Orthorhombic Y4PdPtAl2 from first principles

This crystal was derived from Y2PtAl (Amm2) by making a 1 + 1 superlattice of Pt and Pd (001) planes (on the ordered crystal's own axes).

How was it computed?
We optimised the atoms and lattice with plane-wave r2SCAN in VASP, keeping the symmetry. We then ran the hybrid HSE06 (VASP) on the result. For comparison we relaxed it with PBEsol (VASP).

Computing times, on virtual CPUs of a shared Intel Xeon server
Method | k-points | One run
r2SCAN (VASP) | 10×9×4 | not given
r2SCAN (GPAW) | 10×9×4 | 4.7 min on 8 CPUs
PBEsol (VASP) | 10×9×4 | not given
HLE17 (VASP) | 10×9×4 | not given
r2SCAN+rVV10 (VASP) | 10×9×4 | not given
HSE06 (VASP) | 10×8×4 | not given
HSE12 (VASP) | 10×8×4 | not given
PBEsol+DMFT (w2dynamics) | 10×8×4 | not given
One run is the wall time to compute the 8-atom cell from scratch, at fixed geometry with those k-points, plus any analysis of its bands, orbitals and charges, which differs between methods. HSE06 (VASP) takes its exact exchange from every second k-point along each axis. HSE12 (VASP) takes its exact exchange from every second k-point along each axis. DMFT's k-points and times are for primitive cells, which can have fewer atoms, and one run covers its bands and all the iterations of its loop.

HSE06 tends to make a metal's bands too wide and its moments too large, so a GGA is often nearer to measurement. The density of states is a broadened average over interpolated bands, and can be 20% or more from the value at the Fermi level itself. The k-mesh alone can make changes of about 3% in the density of states, so its trend here is hardly resolved.

Where are the atoms?
data_Y4PdPtAl2
_symmetry_space_group_name_H-M 'Pmm2'
_symmetry_Int_Tables_number 25
_cell_length_a 3.888
_cell_length_b 4.392
_cell_length_c 11.058
_cell_angle_alpha 90
_cell_angle_beta 90
_cell_angle_gamma 90
loop_
_atom_site_label
_atom_site_fract_x
_atom_site_fract_y
_atom_site_fract_z
Al1 0.5 0.5 0.9231
Al2 0 0.5 0.4222
Y1 0.5 0 0.4934
Y2 0 0 0.0017
Y3 0 0.5 0.7086
Y4 0.5 0.5 0.21
Pd1 0.5 0 0.7838
Pt1 0 0 0.2832

What does the calculation predict?
Property | r2SCAN | HSE06 | PBEsol
Formation energy (eV/atom) | −0.797 | n/a | −0.718
Volume per atom (Å³) | 23.60 | n/a | 22.72
Density of states within 0.4 eV of E_F (states/eV per atom) | 0.85 | 0.69 | 0.92

It has no band gap in r2SCAN. It has none in HSE06 or HSE12 either. Dynamical mean-field theory (PBEsol+DMFT in w2dynamics; U = 5.1 eV and J = 0.7 eV on Pd d) describes the paramagnet at 600 K. Such results depend on U and J. The paramagnet is a Fermi liquid. It has a mass enhancement of 1.0 and no large unscreened d moment.

What is known of its stability?
At 0 K, the machine-learned potential PET-OMat-S finds no imaginary vibration in a supercell of 32 atoms.